Relaxed structures: TbSBr

In TbSBr, every Tb atom was replaced by Cr, Y or Lu. Each began in the structure of TbSBr, and the atoms and the lattice relaxed within its symmetry.

YSBr (Pmmn), relaxed in rVV10 (our DFT code):
{"group": "Pmmn", "origin": 2, "cell": {"a": 4.095, "b": 5.397, "c": 7.938}, "sites": [["Br", "2b", 0.25, 0.75, 0.3908], ["S", "2b", 0.25, 0.75, 0.9102], ["Y", "2a", 0.25, 0.25, 0.8561]]}

LuSBr (Pmmn), relaxed in r2SCAN+rVV10 (VASP):
{"group": "Pmmn", "origin": 2, "cell": {"a": 3.94, "b": 5.273, "c": 7.964}, "sites": [["Br", "2b", 0.25, 0.75, 0.3768], ["Lu", "2a", 0.25, 0.25, 0.8642], ["S", "2b", 0.25, 0.75, 0.9073]]}

LuSBr (Pmmn), held on the lattice of TbSBr, relaxed in rVV10 (our DFT code):
{"group": "Pmmn", "origin": 2, "cell": {"a": 4.129, "b": 5.412, "c": 7.918}, "sites": [["Br", "2b", 0.25, 0.75, 0.3767], ["Lu", "2a", 0.25, 0.25, 0.8647], ["S", "2b", 0.25, 0.75, 0.9096]]}
